Relaxed structures: NbWSe3Te

In NbWSe3Te, every Nb atom was replaced by V, Ta or Re. Each began in the structure of NbWSe3Te, and the atoms and the lattice relaxed within its symmetry.

NbWSe3Te (P3m1), relaxed in r2SCAN+D3(BJ) (our DFT code):
{"group": "P3m1", "cell": {"a": 3.424, "c": 13.296}, "sites": [["Nb", "1a", 0, 0, 0.2642], ["Se", "1a", 0, 0, 0.6218], ["Se", "1a", 0, 0, 0.8656], ["Se", "1b", "1/3", "2/3", 0.3872], ["Te", "1b", "1/3", "2/3", 0.1176], ["W", "1b", "1/3", "2/3", 0.7436]]}

NbWSe3Te (P3m1), relaxed in LDA (VASP):
{"group": "P3m1", "cell": {"a": 3.367, "c": 13.045}, "sites": [["Nb", "1a", 0, 0, 0.2644], ["Se", "1a", 0, 0, 0.6187], ["Se", "1a", 0, 0, 0.8684], ["Se", "1b", "1/3", "2/3", 0.3915], ["Te", "1b", "1/3", "2/3", 0.1136], ["W", "1b", "1/3", "2/3", 0.7434]]}

NbWSe3Te (P3m1), relaxed in BEEF-vdW (VASP):
{"group": "P3m1", "cell": {"a": 3.454, "c": 13.961}, "sites": [["Nb", "1a", 0, 0, 0.2635], ["Se", "1a", 0, 0, 0.6262], ["Se", "1a", 0, 0, 0.8617], ["Se", "1b", "1/3", "2/3", 0.3823], ["Te", "1b", "1/3", "2/3", 0.1224], ["W", "1b", "1/3", "2/3", 0.7438]]}

NbWSe3Te (P3m1), relaxed in r2SCAN+D3(BJ)-ATM (our DFT code):
{"group": "P3m1", "cell": {"a": 3.43, "c": 13.42}, "sites": [["Nb", "1a", 0, 0, 0.2643], ["Se", "1a", 0, 0, 0.6228], ["Se", "1a", 0, 0, 0.8643], ["Se", "1b", "1/3", "2/3", 0.3861], ["Te", "1b", "1/3", "2/3", 0.119], ["W", "1b", "1/3", "2/3", 0.7434]]}

NbWSe3Te (P3m1), relaxed in HSE06+D3(BJ) (our DFT code):
{"group": "P3m1", "cell": {"a": 3.349, "c": 12.749}, "sites": [["Nb", "1a", 0, 0, 0.2633], ["Se", "1a", 0, 0, 0.6166], ["Se", "1a", 0, 0, 0.8721], ["Se", "1b", "1/3", "2/3", 0.3927], ["Te", "1b", "1/3", "2/3", 0.1111], ["W", "1b", "1/3", "2/3", 0.7442]]}

NbWSe3Te (P3m1), relaxed in optB88-vdW (CP2K):
{"group": "P3m1", "cell": {"a": 3.464, "c": 13.53}, "sites": [["Nb", "1a", 0, 0, 0.2647], ["Se", "1a", 0, 0, 0.6222], ["Se", "1a", 0, 0, 0.8646], ["Se", "1b", "1/3", "2/3", 0.3874], ["Te", "1b", "1/3", "2/3", 0.1179], ["W", "1b", "1/3", "2/3", 0.7433]]}

VWSe3Te (P3m1), spin-polarized, relaxed in r2SCAN+D3(BJ) (our DFT code):
{"group": "P3m1", "cell": {"a": 3.368, "c": 13.212}, "sites": [["Se", "1a", 0, 0, 0.6199], ["Se", "1a", 0, 0, 0.868], ["Se", "1b", "1/3", "2/3", 0.379], ["Te", "1b", "1/3", "2/3", 0.1248], ["V", "1a", 0, 0, 0.2644], ["W", "1b", "1/3", "2/3", 0.7439]]}

VWSe3Te (P3m1), spin-polarized, relaxed in rVV10 (our DFT code):
{"group": "P3m1", "cell": {"a": 3.423, "c": 13.298}, "sites": [["Se", "1a", 0, 0, 0.6177], ["Se", "1a", 0, 0, 0.8691], ["Se", "1b", "1/3", "2/3", 0.3804], ["Te", "1b", "1/3", "2/3", 0.1242], ["V", "1a", 0, 0, 0.2654], ["W", "1b", "1/3", "2/3", 0.7433]]}

VWSe3Te (P3m1), spin-polarized, relaxed in LDA (VASP):
{"group": "P3m1", "cell": {"a": 3.306, "c": 12.898}, "sites": [["Se", "1a", 0, 0, 0.6147], ["Se", "1a", 0, 0, 0.8708], ["Se", "1b", "1/3", "2/3", 0.3824], ["Te", "1b", "1/3", "2/3", 0.123], ["V", "1a", 0, 0, 0.2664], ["W", "1b", "1/3", "2/3", 0.7426]]}

VWSe3Te (P3m1), spin-polarized, relaxed in r2SCAN+D3(BJ)-ATM (our DFT code):
{"group": "P3m1", "cell": {"a": 3.374, "c": 13.341}, "sites": [["Se", "1a", 0, 0, 0.6211], ["Se", "1a", 0, 0, 0.8668], ["Se", "1b", "1/3", "2/3", 0.3778], ["Te", "1b", "1/3", "2/3", 0.126], ["V", "1a", 0, 0, 0.2644], ["W", "1b", "1/3", "2/3", 0.7439]]}

VWSe3Te (P3m1), spin-polarized, relaxed in HSE06+D3(BJ) (our DFT code):
{"group": "P3m1", "cell": {"a": 3.3, "c": 12.655}, "sites": [["Se", "1a", 0, 0, 0.6151], ["Se", "1a", 0, 0, 0.8752], ["Se", "1b", "1/3", "2/3", 0.3829], ["Te", "1b", "1/3", "2/3", 0.1185], ["V", "1a", 0, 0, 0.263], ["W", "1b", "1/3", "2/3", 0.7452]]}

TaWSe3Te (P3m1), relaxed in r2SCAN+D3(BJ) (our DFT code):
{"group": "P3m1", "cell": {"a": 3.427, "c": 13.287}, "sites": [["Se", "1a", 0, 0, 0.6223], ["Se", "1a", 0, 0, 0.8661], ["Se", "1b", "1/3", "2/3", 0.386], ["Ta", "1a", 0, 0, 0.2634], ["Te", "1b", "1/3", "2/3", 0.1179], ["W", "1b", "1/3", "2/3", 0.7442]]}

TaWSe3Te (P3m1), relaxed in rVV10 (our DFT code):
{"group": "P3m1", "cell": {"a": 3.48, "c": 13.401}, "sites": [["Se", "1a", 0, 0, 0.6211], ["Se", "1a", 0, 0, 0.8676], ["Se", "1b", "1/3", "2/3", 0.3874], ["Ta", "1a", 0, 0, 0.2633], ["Te", "1b", "1/3", "2/3", 0.1164], ["W", "1b", "1/3", "2/3", 0.7443]]}

TaWSe3Te (P3m1), relaxed in LDA (VASP):
{"group": "P3m1", "cell": {"a": 3.371, "c": 13.021}, "sites": [["Se", "1a", 0, 0, 0.6192], ["Se", "1a", 0, 0, 0.8691], ["Se", "1b", "1/3", "2/3", 0.3899], ["Ta", "1a", 0, 0, 0.2639], ["Te", "1b", "1/3", "2/3", 0.1139], ["W", "1b", "1/3", "2/3", 0.744]]}

TaWSe3Te (P3m1), relaxed in r2SCAN+D3(BJ)-ATM (our DFT code):
{"group": "P3m1", "cell": {"a": 3.432, "c": 13.404}, "sites": [["Se", "1a", 0, 0, 0.6233], ["Se", "1a", 0, 0, 0.8649], ["Se", "1b", "1/3", "2/3", 0.385], ["Ta", "1a", 0, 0, 0.2635], ["Te", "1b", "1/3", "2/3", 0.1192], ["W", "1b", "1/3", "2/3", 0.7441]]}

TaWSe3Te (P3m1), relaxed in HSE06+D3(BJ) (our DFT code):
{"group": "P3m1", "cell": {"a": 3.358, "c": 12.735}, "sites": [["Se", "1a", 0, 0, 0.6176], ["Se", "1a", 0, 0, 0.8727], ["Se", "1b", "1/3", "2/3", 0.3916], ["Ta", "1a", 0, 0, 0.2624], ["Te", "1b", "1/3", "2/3", 0.1105], ["W", "1b", "1/3", "2/3", 0.7451]]}

ReWSe3Te (P3m1), unstable to distortion according to a learned potential, relaxed in r2SCAN+D3(BJ) (our DFT code):
{"group": "P3m1", "cell": {"a": 3.317, "c": 13.421}, "sites": [["Re", "1a", 0, 0, 0.2648], ["Se", "1a", 0, 0, 0.6212], ["Se", "1a", 0, 0, 0.8684], ["Se", "1b", "1/3", "2/3", 0.3825], ["Te", "1b", "1/3", "2/3", 0.1184], ["W", "1b", "1/3", "2/3", 0.7448]]}

ReWSe3Te (P3m1), unstable to distortion according to a learned potential, relaxed in rVV10 (our DFT code):
{"group": "P3m1", "cell": {"a": 3.374, "c": 13.558}, "sites": [["Re", "1a", 0, 0, 0.2653], ["Se", "1a", 0, 0, 0.6197], ["Se", "1a", 0, 0, 0.869], ["Se", "1b", "1/3", "2/3", 0.3844], ["Te", "1b", "1/3", "2/3", 0.1173], ["W", "1b", "1/3", "2/3", 0.7443]]}

ReWSe3Te (P3m1), unstable to distortion according to a learned potential, relaxed in LDA (VASP):
{"group": "P3m1", "cell": {"a": 3.258, "c": 13.268}, "sites": [["Re", "1a", 0, 0, 0.2655], ["Se", "1a", 0, 0, 0.6185], ["Se", "1a", 0, 0, 0.8704], ["Se", "1b", "1/3", "2/3", 0.3867], ["Te", "1b", "1/3", "2/3", 0.1144], ["W", "1b", "1/3", "2/3", 0.7444]]}

ReWSe3Te (P3m1), unstable to distortion according to a learned potential, relaxed in BEEF-vdW (VASP):
{"group": "P3m1", "cell": {"a": 3.347, "c": 14.192}, "sites": [["Re", "1a", 0, 0, 0.2613], ["Se", "1a", 0, 0, 0.6295], ["Se", "1a", 0, 0, 0.8665], ["Se", "1b", "1/3", "2/3", 0.3743], ["Te", "1b", "1/3", "2/3", 0.1204], ["W", "1b", "1/3", "2/3", 0.748]]}

ReWSe3Te (P3m1), unstable to distortion according to a learned potential, relaxed in r2SCAN+D3(BJ)-ATM (our DFT code):
{"group": "P3m1", "cell": {"a": 3.324, "c": 13.552}, "sites": [["Re", "1a", 0, 0, 0.2646], ["Se", "1a", 0, 0, 0.6226], ["Se", "1a", 0, 0, 0.8672], ["Se", "1b", "1/3", "2/3", 0.3809], ["Te", "1b", "1/3", "2/3", 0.1198], ["W", "1b", "1/3", "2/3", 0.7449]]}

ReWSe3Te (P3m1), unstable to distortion according to a learned potential, relaxed in HSE06+D3(BJ) (our DFT code):
{"group": "P3m1", "cell": {"a": 3.229, "c": 12.96}, "sites": [["Re", "1a", 0, 0, 0.2651], ["Se", "1a", 0, 0, 0.6161], ["Se", "1a", 0, 0, 0.8743], ["Se", "1b", "1/3", "2/3", 0.3889], ["Te", "1b", "1/3", "2/3", 0.1106], ["W", "1b", "1/3", "2/3", 0.7451]]}

ReWSe3Te (P3m1), unstable to distortion according to a learned potential, relaxed in optB88-vdW (CP2K):
{"group": "P3m1", "cell": {"a": 3.362, "c": 13.666}, "sites": [["Re", "1a", 0, 0, 0.266], ["Se", "1a", 0, 0, 0.6214], ["Se", "1a", 0, 0, 0.8668], ["Se", "1b", "1/3", "2/3", 0.3829], ["Te", "1b", "1/3", "2/3", 0.1189], ["W", "1b", "1/3", "2/3", 0.744]]}

VWSe3Te (P3m1), held on the lattice of NbWSe3Te, spin-polarized, relaxed in r2SCAN+D3(BJ) (our DFT code):
{"group": "P3m1", "cell": {"a": 3.424, "c": 13.283}, "sites": [["Se", "1a", 0, 0, 0.6218], ["Se", "1a", 0, 0, 0.8661], ["Se", "1b", "1/3", "2/3", 0.3773], ["Te", "1b", "1/3", "2/3", 0.1265], ["V", "1a", 0, 0, 0.2644], ["W", "1b", "1/3", "2/3", 0.7439]]}

VWSe3Te (P3m1), held on the lattice of NbWSe3Te, spin-polarized, relaxed in rVV10 (our DFT code):
{"group": "P3m1", "cell": {"a": 3.477, "c": 13.415}, "sites": [["Se", "1a", 0, 0, 0.6199], ["Se", "1a", 0, 0, 0.8667], ["Se", "1b", "1/3", "2/3", 0.3785], ["Te", "1b", "1/3", "2/3", 0.1263], ["V", "1a", 0, 0, 0.2655], ["W", "1b", "1/3", "2/3", 0.7432]]}

VWSe3Te (P3m1), held on the lattice of NbWSe3Te, spin-polarized, relaxed in LDA (VASP):
{"group": "P3m1", "cell": {"a": 3.367, "c": 13.044}, "sites": [["Se", "1a", 0, 0, 0.6175], ["Se", "1a", 0, 0, 0.8675], ["Se", "1b", "1/3", "2/3", 0.3797], ["Te", "1b", "1/3", "2/3", 0.1261], ["V", "1a", 0, 0, 0.2668], ["W", "1b", "1/3", "2/3", 0.7424]]}

VWSe3Te (P3m1), held on the lattice of NbWSe3Te, spin-polarized, relaxed in r2SCAN+D3(BJ)-ATM (our DFT code):
{"group": "P3m1", "cell": {"a": 3.43, "c": 13.42}, "sites": [["Se", "1a", 0, 0, 0.623], ["Se", "1a", 0, 0, 0.8647], ["Se", "1b", "1/3", "2/3", 0.3762], ["Te", "1b", "1/3", "2/3", 0.1279], ["V", "1a", 0, 0, 0.2644], ["W", "1b", "1/3", "2/3", 0.7438]]}

VWSe3Te (P3m1), held on the lattice of NbWSe3Te, spin-polarized, relaxed in HSE06+D3(BJ) (our DFT code):
{"group": "P3m1", "cell": {"a": 3.349, "c": 12.752}, "sites": [["Se", "1a", 0, 0, 0.6173], ["Se", "1a", 0, 0, 0.8731], ["Se", "1b", "1/3", "2/3", 0.3811], ["Te", "1b", "1/3", "2/3", 0.1203], ["V", "1a", 0, 0, 0.2629], ["W", "1b", "1/3", "2/3", 0.7453]]}
